Relaxed structures: SnPSe3

In SnPSe3, one P atom in 8 (site 1 of 2) was replaced by Si or Ge. All runs used one cell of 40 atoms, in which the atoms and the lattice relaxed.

SnPSe3 (Pc), relaxed in PBEsol:
{"group": "Pc", "cell": {"a": 6.811, "b": 7.659, "c": 11.516, "beta": 124.91}, "sites": [["P", "2a", 0.0756, 0.3577, 0.6452], ["P", "2a", 0.3342, 0.1453, 0.7769], ["Se", "2a", 0.1005, 0.0606, 0.2675], ["Se", "2a", 0.3163, 0.4418, 0.1547], ["Se", "2a", 0.4889, 0.0511, 0.6642], ["Se", "2a", 0.5924, 0.2615, 0.9867], ["Se", "2a", 0.8172, 0.2372, 0.437], ["Se", "2a", 0.9147, 0.451, 0.7533], ["Sn", "2a", 0.0035, 0.1298, 0.9813], ["Sn", "2a", 0.4341, 0.3661, 0.473]]}

SnPSe3 (Pc), relaxed in r2SCAN (doubtful: this method may have relaxed the cell to another structure than the given one):
{"group": "Pc", "cell": {"a": 6.928, "b": 7.859, "c": 12.276, "beta": 124.3}, "sites": [["P", "2a", 0.0806, 0.3588, 0.6408], ["P", "2a", 0.3244, 0.1474, 0.7685], ["Se", "2a", 0.0962, 0.0574, 0.2527], ["Se", "2a", 0.3167, 0.4467, 0.1507], ["Se", "2a", 0.4835, 0.0599, 0.6646], ["Se", "2a", 0.5646, 0.2472, 0.9665], ["Se", "2a", 0.8386, 0.2429, 0.447], ["Se", "2a", 0.9078, 0.4535, 0.7336], ["Sn", "2a", 0.4667, 0.3622, 0.515], ["Sn", "2a", 0.9983, 0.1094, 0.0002]]}

SnPSe3 (Pc), relaxed in HSE06 (doubtful: this method may have relaxed the cell to another structure than the given one):
{"group": "Pc", "cell": {"a": 6.924, "b": 7.918, "c": 12.28, "beta": 123.98}, "sites": [["P", "2a", 0.2005, 0.3584, 0.1412], ["P", "2a", 0.2125, 0.15, 0.2683], ["Se", "2a", 0.055, 0.2436, 0.9484], ["Se", "2a", 0.3676, 0.2474, 0.4657], ["Se", "2a", 0.4067, 0.0536, 0.7515], ["Se", "2a", 0.5561, 0.4524, 0.2318], ["Se", "2a", 0.8483, 0.0648, 0.166], ["Se", "2a", 0.9847, 0.4484, 0.6506], ["Sn", "2a", 0.0039, 0.1039, 0.501], ["Sn", "2a", 0.5668, 0.3643, 0.0153]]}

Si substituting for P (site 1 of 2) in SnPSe3 (Pc), 1 in 8, relaxed in PBEsol:
40
Lattice="6.7927 7.6255 0.0322 -6.8049 7.637 -0.0942 -6.6955 -0.0347 9.3659" pbc="T T T"
Se -4.14 9.603 0.016
Sn -0.13 1.039 0.1
Se 2.676 9.613 0.12
Sn -3.147 4.893 0.247
Sn -0.162 8.68 0.204
Sn 3.641 4.798 0.305
Se 0.849 13.518 0.53
Se 0.833 5.855 0.583
P -3.774 8.743 2.034
Se -2.251 7.127 2.11
P 3.03 8.722 2.103
Se 4.558 7.139 2.227
Se -1.064 3.426 2.313
Se -0.996 11.077 2.274
Se -5.61 7.967 3.025
Se 1.203 7.996 3.126
Se -4.459 4.267 3.189
Se -4.508 11.93 3.172
P -2.893 2.73 3.327
Si -2.87 10.388 3.308
Se -7.485 5.594 4.745
Se -0.717 5.577 4.817
Sn -3.486 6.677 4.84
Sn -6.455 10.385 4.801
Sn -3.496 14.175 4.76
Sn 0.259 10.356 4.868
Se -2.526 1.802 5.284
Se -2.492 9.401 5.298
P -7.122 6.517 6.728
P -0.345 6.467 6.798
Se -5.59 8.087 6.817
Se 1.165 8.072 6.875
Se -4.401 4.165 7.006
Se -4.418 11.757 6.951
Se -8.934 7.238 7.777
Se -7.823 3.365 7.871
Se -2.155 7.149 7.867
Se -7.821 10.963 7.87
P -6.234 4.888 7.983
P -6.233 12.49 7.952

Si substituting for P (site 1 of 2) in SnPSe3 (Pc), 1 in 8, relaxed in r2SCAN (doubtful: this method may have relaxed the cell to another structure than the given one):
40
Lattice="6.9108 7.7856 -0.0394 -6.9405 7.813 0.0541 -6.98 0.0226 10.2443" pbc="T T T"
Sn -0.013 8.669 0.015
Se -4.182 9.734 0.345
Se 2.746 9.734 0.364
Se 0.733 5.885 0.544
Se 0.779 13.727 0.528
P 3.035 8.941 2.371
P -3.867 9.006 2.4
Se -2.442 7.317 2.497
Se 4.49 7.309 2.509
Se -1.225 3.539 2.734
Se -1.161 11.429 2.708
Se -5.733 8.278 3.386
Se 1.192 8.258 3.396
Se -4.596 4.35 3.601
Se -4.679 12.203 3.621
P -3.051 2.804 3.717
Si -3.02 10.678 3.71
Sn -6.548 10.597 4.916
Sn 0.287 10.627 4.874
Sn -3.38 7.026 5.101
Sn -3.522 14.661 5.093
Se -7.684 5.863 5.528
Se -0.762 5.856 5.492
Se -2.722 1.878 5.663
Se -2.642 9.685 5.696
P -7.398 6.676 7.534
P -0.485 6.666 7.497
Se 0.977 8.288 7.618
Se -5.923 8.281 7.693
Se -4.75 4.27 7.868
Se -4.752 12.061 7.873
Se -2.309 7.31 8.558
Se -9.221 7.363 8.585
Se -8.161 3.487 8.72
P -6.584 5.011 8.821
Se -8.154 11.286 8.752
P -6.58 12.819 8.825
Sn -3.2 4.918 10.106
Sn -10.114 5.009 10.132
Sn -6.942 0.912 10.228

Si substituting for P (site 1 of 2) in SnPSe3 (Pc), 1 in 8, relaxed in HSE06 (doubtful: this method may have relaxed the cell to another structure than the given one):
40
Lattice="6.9092 7.8264 -0.0908 -6.9421 7.8573 0.0712 -7.0279 0.0031 10.3171" pbc="T T T"
Sn -0.008 8.662 0
Se -4.172 9.776 0.347
Se 2.742 9.768 0.34
Se 0.728 5.901 0.516
Se 0.775 13.797 0.483
P 3.021 9.007 2.355
P -3.878 9.064 2.407
Se -2.467 7.371 2.508
Se 4.453 7.366 2.522
Se -1.196 11.508 2.708
Se -1.252 3.558 2.759
Se -5.747 8.351 3.371
Se 1.179 8.358 3.38
Se -4.609 4.378 3.621
Se -4.706 12.258 3.648
P -3.073 2.821 3.732
Si -3.047 10.742 3.711
Sn -6.545 10.654 4.93
Sn 0.282 10.738 4.854
Sn -3.377 7.103 5.105
Sn -3.571 14.795 5.123
Se -0.811 5.864 5.514
Se -7.731 5.877 5.58
Se -2.757 1.915 5.679
Se -2.66 9.74 5.689
P -0.53 6.662 7.52
P -7.435 6.662 7.589
Se 0.923 8.285 7.624
Se -5.974 8.271 7.752
Se -4.798 4.262 7.928
Se -4.811 12.106 7.91
Se -9.251 7.33 8.643
Se -2.352 7.299 8.567
Se -8.196 3.48 8.784
Se -8.198 11.34 8.811
P -6.63 5.009 8.869
P -6.631 12.867 8.86
Sn -3.218 4.929 10.136
Sn -10.138 4.978 10.201
Sn -6.936 0.861 10.29

Ge substituting for P (site 1 of 2) in SnPSe3 (Pc), 1 in 8, relaxed in PBEsol:
40
Lattice="6.808 7.6518 0.0326 -6.8115 7.6554 -0.077 -6.7185 -0.0272 9.3745" pbc="T T T"
Se -4.163 9.663 0.028
Sn -0.139 1.035 0.136
Se 2.66 9.65 0.074
Sn -0.226 8.779 0.375
Sn -3.18 4.85 0.498
Se 0.841 5.929 0.543
Se 0.839 13.527 0.5
Sn 3.623 4.826 0.659
P -3.814 8.688 2
Se -2.196 7.173 2.056
P 3.017 8.767 2.057
Se -1.07 3.416 2.23
Se 4.595 7.212 2.201
Se -0.986 11.164 2.166
Se -5.615 7.895 2.988
Se -4.434 4.307 3.132
Se 1.195 8.053 3.07
Se -4.513 12.025 3.138
P -2.89 2.746 3.266
Ge -2.857 10.36 3.33
Se -7.529 5.573 4.746
Se -0.707 5.612 4.775
Sn -3.497 14.184 4.783
Sn -3.556 6.655 4.986
Sn -6.57 10.455 5.119
Se -2.571 1.83 5.245
Sn 0.251 10.378 5.275
Se -2.48 9.341 5.4
P -7.153 6.576 6.701
Se -5.55 8.083 6.73
P -0.349 6.493 6.757
Se -4.431 4.195 6.921
Se 1.215 8.069 6.888
Se -4.414 11.828 6.862
Se -8.937 7.325 7.732
Se -2.15 7.146 7.834
Se -7.771 10.974 7.796
Se -7.785 3.388 7.853
P -6.215 12.538 7.904
P -6.223 4.959 7.955

Ge substituting for P (site 1 of 2) in SnPSe3 (Pc), 1 in 8, relaxed in r2SCAN (doubtful: this method may have relaxed the cell to another structure than the given one):
40
Lattice="7.0128 7.7812 -0.0574 -7.0387 7.8053 -0.0022 -7.0494 -0.0257 9.9231" pbc="T T T"
Se 2.745 9.768 0.123
Se -4.288 9.763 0.19
Se 0.825 5.948 0.446
Se 0.793 13.741 0.379
Sn -0.317 8.82 0.67
Sn -3.342 4.797 0.778
Sn 3.634 4.806 0.804
P 3.074 8.923 2.1
Se -2.276 7.321 2.154
Se 4.648 7.358 2.233
P -3.919 8.816 2.155
Se -1.262 3.451 2.349
Se -1.151 11.283 2.258
Se 1.239 8.222 3.095
Se -5.668 8.014 3.19
Se -4.574 4.363 3.271
Se -4.603 12.22 3.315
P -3.048 2.793 3.419
Ge -2.992 10.511 3.476
Sn -3.467 14.493 4.812
Se -0.758 5.755 5.107
Se -7.786 5.759 5.159
Sn -3.908 6.99 5.339
Se -2.771 1.923 5.402
Se -2.694 9.571 5.583
Sn -6.933 10.808 5.691
Sn 0.099 10.593 5.777
P -0.454 6.603 7.078
P -7.437 6.739 7.134
Se -5.8 8.21 7.078
Se 1.107 8.199 7.219
Se -4.784 4.303 7.341
Se -4.774 12.107 7.266
Se -9.182 7.507 8.134
Se -2.231 7.267 8.164
Se -8.058 11.2 8.246
Se -8.117 3.506 8.294
P -6.548 12.797 8.326
P -6.548 5.068 8.385
Sn -7.111 0.915 9.815

Ge substituting for P (site 1 of 2) in SnPSe3 (Pc), 1 in 8, relaxed in HSE06 (doubtful: this method may have relaxed the cell to another structure than the given one):
40
Lattice="7.1234 7.7828 -0.0426 -7.1336 7.793 -0.0536 -7.1048 -0.0551 9.8681" pbc="T T T"
Se -4.274 9.74 0.15
Se 2.785 9.714 0.142
Sn -0.402 8.566 0.44
Se 0.807 13.724 0.352
Se 0.825 5.956 0.454
Sn -3.43 4.684 0.729
Sn -3.287 12.508 0.756
Se -2.317 7.261 2.08
P -3.904 8.804 2.105
P 3.158 8.891 2.114
Se 4.761 7.368 2.242
Se -1.187 11.286 2.242
Se -1.346 3.457 2.316
Se -5.657 8.004 3.14
Se -4.644 4.321 3.245
Se 1.395 8.133 3.164
Se -4.647 12.184 3.226
P -3.106 2.771 3.403
Ge -3.01 10.5 3.457
Sn -3.609 14.523 4.655
Se -7.85 5.762 5.123
Se -0.74 5.793 5.099
Sn -3.938 7.007 5.246
Se -2.797 1.926 5.377
Se -2.716 9.556 5.557
Sn -7.016 10.862 5.58
Sn 0.142 10.678 5.737
Se -5.832 8.199 7.008
P -0.399 6.619 7.074
P -7.445 6.719 7.063
Se 1.165 8.183 7.199
Se -4.867 12.076 7.166
Se -4.877 4.284 7.296
Se -9.165 7.52 8.136
Se -8.201 3.522 8.238
Se -2.149 7.304 8.18
Se -8.134 11.2 8.157
P -6.62 12.779 8.243
P -6.629 5.06 8.333
Sn -7.149 0.843 9.784
